Relaxed structures: SnPt3SSe7

One point defect at a time was put into SnPt3SSe7: Se vacancy (site 5 of 7); Pt vacancy (site 3 of 3); O interstitial. The perfect cell has 48 atoms. Its lattice was held, and the atoms relaxed.

A neutral Se vacancy (site 5 of 7) in SnPt3SSe7 (P3m1), 48-atom cell, relaxed in r2SCAN+D3(BJ):
{"group": "P3m1", "cell": {"a": 7.46, "c": 21.928}, "sites": [["Pt", "1c", "2/3", "1/3", 0.5125], ["Pt", "1c", "2/3", "1/3", 0.7482], ["Pt", "1c", "2/3", "1/3", 0.989], ["Pt", "3d", 0.1667, 0.3333, 0.7493], ["Pt", "3d", 0.1667, 0.3334, 0.9889], ["Pt", "3d", 0.1681, 0.3363, 0.5107], ["S", "1b", "1/3", "2/3", 0.1812], ["S", "3d", 0.3338, 0.1669, 0.1814], ["Se", "1a", 0, 0, 0.0483], ["Se", "1a", 0, 0, 0.3203], ["Se", "1a", 0, 0, 0.8083], ["Se", "1b", "1/3", "2/3", 0.4524], ["Se", "1b", "1/3", "2/3", 0.6904], ["Se", "1b", "1/3", "2/3", 0.93], ["Se", "3d", 0, 0.5, 0.0484], ["Se", "3d", 0.001, 0.5005, 0.5711], ["Se", "3d", 0.0012, 0.5006, 0.3208], ["Se", "3d", 0.3289, 0.1645, 0.4547], ["Se", "3d", 0.3308, 0.1654, 0.6894], ["Se", "3d", 0.3334, 0.1667, 0.9301], ["Se", "3d", 0.5008, 0.0016, 0.8078], ["Sn", "1c", "2/3", "1/3", 0.2477], ["Sn", "3d", 0.1667, 0.3334, 0.2474]]}

A neutral Se vacancy (site 5 of 7) in SnPt3SSe7 (P3m1), 48-atom cell, relaxed in rVV10:
{"group": "P3m1", "cell": {"a": 7.661, "c": 21.394}, "sites": [["Pt", "1c", "2/3", "1/3", 0.5104], ["Pt", "1c", "2/3", "1/3", 0.7492], ["Pt", "1c", "2/3", "1/3", 0.9917], ["Pt", "3d", 0.1667, 0.3333, 0.7499], ["Pt", "3d", 0.1667, 0.3334, 0.9917], ["Pt", "3d", 0.1687, 0.3373, 0.5077], ["S", "1b", "1/3", "2/3", 0.1773], ["S", "3d", 0.3311, 0.1655, 0.1771], ["Se", "1a", 0, 0, 0.0532], ["Se", "1a", 0, 0, 0.3234], ["Se", "1a", 0, 0, 0.8112], ["Se", "1b", "1/3", "2/3", 0.444], ["Se", "1b", "1/3", "2/3", 0.6887], ["Se", "1b", "1/3", "2/3", 0.9304], ["Se", "3d", 0.0023, 0.5012, 0.3242], ["Se", "3d", 0.0029, 0.5014, 0.5704], ["Se", "3d", 0.3287, 0.1643, 0.4507], ["Se", "3d", 0.3315, 0.1657, 0.6877], ["Se", "3d", 0.3333, 0.1666, 0.9305], ["Se", "3d", 0.5, 0, 0.0533], ["Se", "3d", 0.5005, 0.0011, 0.8108], ["Sn", "1c", "2/3", "1/3", 0.246], ["Sn", "3d", 0.1667, 0.3335, 0.2468]]}

A neutral Pt vacancy (site 3 of 3) in SnPt3SSe7 (P3m1), 48-atom cell, relaxed in r2SCAN+D3(BJ):
{"group": "P3m1", "cell": {"a": 7.46, "c": 21.928}, "sites": [["Pt", "1a", 0, 0, 0.5243], ["Pt", "1a", 0, 0, 0.978], ["Pt", "3d", 0.0012, 0.5006, 0.9771], ["Pt", "3d", 0.5, 0, 0.7511], ["Pt", "3d", 0.5006, 0.0012, 0.5251], ["S", "1c", "2/3", "1/3", 0.1781], ["S", "3d", 0.1668, 0.3335, 0.178], ["Se", "1b", "1/3", "2/3", 0.0382], ["Se", "1b", "1/3", "2/3", 0.3175], ["Se", "1b", "1/3", "2/3", 0.5876], ["Se", "1b", "1/3", "2/3", 0.809], ["Se", "1c", "2/3", "1/3", 0.4638], ["Se", "1c", "2/3", "1/3", 0.6932], ["Se", "1c", "2/3", "1/3", 0.9147], ["Se", "3d", 0.1663, 0.3326, 0.9192], ["Se", "3d", 0.168, 0.336, 0.6923], ["Se", "3d", 0.168, 0.336, 0.4657], ["Se", "3d", 0.3326, 0.1663, 0.583], ["Se", "3d", 0.3333, 0.1666, 0.3176], ["Se", "3d", 0.336, 0.168, 0.0365], ["Se", "3d", 0.336, 0.168, 0.8099], ["Sn", "1a", 0, 0, 0.2443], ["Sn", "3d", 0.5, 0, 0.2444]]}

A neutral Pt vacancy (site 3 of 3) in SnPt3SSe7 (P3m1), 48-atom cell, relaxed in rVV10:
{"group": "P3m1", "cell": {"a": 7.661, "c": 21.394}, "sites": [["Pt", "1a", 0, 0, 0.5159], ["Pt", "1a", 0, 0, 0.9868], ["Pt", "3d", 0.0012, 0.5006, 0.9862], ["Pt", "3d", 0.5, 0, 0.7513], ["Pt", "3d", 0.5007, 0.0013, 0.5165], ["S", "1c", "2/3", "1/3", 0.1743], ["S", "3d", 0.1674, 0.3348, 0.174], ["Se", "1b", "1/3", "2/3", 0.0492], ["Se", "1b", "1/3", "2/3", 0.3206], ["Se", "1b", "1/3", "2/3", 0.5817], ["Se", "1b", "1/3", "2/3", 0.8119], ["Se", "1c", "2/3", "1/3", 0.453], ["Se", "1c", "2/3", "1/3", 0.6907], ["Se", "1c", "2/3", "1/3", 0.921], ["Se", "3d", 0.1664, 0.3329, 0.9256], ["Se", "3d", 0.1674, 0.3347, 0.6906], ["Se", "3d", 0.1679, 0.3358, 0.4553], ["Se", "3d", 0.333, 0.1665, 0.577], ["Se", "3d", 0.3336, 0.1668, 0.3207], ["Se", "3d", 0.3346, 0.1673, 0.8118], ["Se", "3d", 0.3357, 0.1678, 0.0473], ["Sn", "1a", 0, 0, 0.2435], ["Sn", "3d", 0, 0.5, 0.2438]]}

A neutral O interstitial in SnPt3SSe7 (P3m1), 48-atom cell, relaxed in r2SCAN+D3(BJ):
49
Lattice="3.7301 -6.4607 0 3.7301 6.4607 0 0 0 21.9278" pbc="T T T"
Se 3.63 -2.211 0.972
Se 1.761 1.017 0.967
Se 5.464 1.033 0.952
Se 3.627 4.216 0.952
S 7.121 -0.196 3.473
S 2.04 -3.129 4.041
S 3.7 0.031 3.955
S 1.877 3.189 3.955
O 0.746 0.431 4.547
Sn 5.618 -1.064 5.242
Sn 3.87 2.235 5.359
Sn 3.921 -4.193 5.595
Sn 2.06 -0.969 5.595
Se 5.746 1.064 6.912
Se 3.795 4.444 6.912
Se 3.928 -2.039 7.124
Se 2.11 1.218 7.153
Se 1.868 -3.229 9.976
Se 0.007 0.004 9.981
Se 3.75 0.007 9.994
Se 1.881 3.244 9.994
Pt 3.738 -4.302 11.282
Pt 1.874 -1.072 11.282
Pt 5.606 -1.07 11.297
Pt 3.739 2.159 11.293
Se 3.734 -2.151 12.572
Se 1.868 1.078 12.569
Se 5.606 1.085 12.576
Se 3.743 4.312 12.576
Se 5.549 -3.258 15.149
Se 3.683 -0.026 15.149
Se 7.413 -0.027 15.148
Se 5.549 3.204 15.15
Pt 3.682 -4.336 16.442
Pt 1.816 -1.104 16.442
Pt 5.546 -1.105 16.441
Pt 3.682 2.126 16.443
Se 3.678 -2.184 17.732
Se 1.816 1.048 17.735
Se 5.546 1.047 17.734
Se 3.679 4.279 17.734
Se 5.477 -3.285 20.297
Se 3.624 -0.075 20.297
Se 7.359 -0.058 20.311
Se 5.494 3.172 20.301
Pt 3.621 -4.366 21.595
Pt 1.76 -1.142 21.595
Pt 5.488 -1.139 21.589
Pt 3.615 2.087 21.56

A neutral O interstitial in SnPt3SSe7 (P3m1), 48-atom cell, relaxed in rVV10:
49
Lattice="3.8306 -6.6348 0 3.8306 6.6348 0 0 0 21.3936" pbc="T T T"
Se 3.737 -2.266 1.05
Se 1.813 1.047 1.04
Se 5.614 1.075 1.026
Se 3.738 4.324 1.026
S 7.316 -0.199 3.306
S 5.712 -3.363 3.777
S 3.774 -0.006 3.777
S 2.085 -3.22 3.865
O 0.747 0.431 4.389
Sn 5.737 -1.111 5.085
Sn 3.953 2.282 5.208
Sn 3.995 -4.315 5.484
Sn 2.091 -1.017 5.484
Se 5.871 1.059 6.815
Se 3.852 4.555 6.815
Se 4.012 -2.107 7.038
Se 2.126 1.228 7.066
Se 1.929 -3.31 9.631
Se 0.021 0.012 9.638
Se 3.865 0.018 9.658
Se 1.948 3.339 9.658
Pt 3.851 -4.41 10.955
Pt 1.937 -1.094 10.955
Pt 5.771 -1.092 10.974
Pt 3.853 2.225 10.971
Se 3.848 -2.202 12.266
Se 1.929 1.114 12.26
Se 5.772 1.122 12.269
Se 3.857 4.437 12.269
Se 5.707 -3.342 14.736
Se 3.79 -0.022 14.736
Se 7.621 -0.023 14.732
Se 5.708 3.296 14.737
Pt 3.79 -4.449 16.044
Pt 1.873 -1.129 16.044
Pt 5.704 -1.13 16.043
Pt 3.79 2.188 16.046
Se 3.784 -2.238 17.351
Se 1.873 1.081 17.355
Se 5.704 1.079 17.353
Se 3.786 4.4 17.353
Se 5.629 -3.365 19.806
Se 3.732 -0.077 19.806
Se 7.567 -0.055 19.821
Se 5.647 3.26 19.812
Pt 3.727 -4.477 21.121
Pt 1.817 -1.169 21.121
Pt 5.644 -1.165 21.118
Pt 3.717 2.146 21.08
